Relaxed structures: TaNbS4

The amount of Br in TaNbS4 was varied, by putting it in place of one S atom (site 1 of 4) in cells of 36 and 12 atoms. In each cell the atoms and the lattice relaxed.

Br substituting for S (site 1 of 4) in TaNbS4 (P-3m1), 4.17% Br, relaxed in PBE+D3(BJ) (VASP):
{"group": "P31m", "cell": {"a": 5.78, "c": 23.155}, "sites": [["Br", "1a", 0, 0, 0.8069], ["Nb", "3c", 0, 0.3319, 0.6215], ["Nb", "3c", 0, 0.3335, 0.3749], ["S", "1a", 0, 0, 0.0604], ["S", "1a", 0, 0, 0.3081], ["S", "1a", 0, 0, 0.5545], ["S", "2b", "1/3", "2/3", 0.0601], ["S", "2b", "1/3", "2/3", 0.3081], ["S", "2b", "1/3", "2/3", 0.5549], ["S", "2b", "1/3", "2/3", 0.8082], ["S", "3c", 0, 0.665, 0.6883], ["S", "3c", 0, 0.6663, 0.1933], ["S", "3c", 0, 0.6667, 0.4416], ["S", "3c", 0, 0.6845, 0.9439], ["Ta", "3c", 0, 0.3324, 0.1269], ["Ta", "3c", 0, 0.375, 0.8789]]}

Br substituting for S (site 1 of 4) in TaNbS4 (P-3m1), 12.5% Br, relaxed in PBE+D3(BJ) (VASP):
12
Lattice="3.3228 0 0 -1.6614 2.8776 0 0 0 23.5944" pbc="T T T"
S 1.661 0.959 1.498
Ta 0 0 3.047
S 0 1.918 4.595
S 1.661 0.959 7.263
Nb 0 0 8.814
S 0 1.918 10.367
S 1.661 0.959 13.001
Nb 0 0 14.549
S 0 1.918 16.109
Br 1.661 0.959 19.01
Ta 0 0 20.899
S 0 1.918 22.413
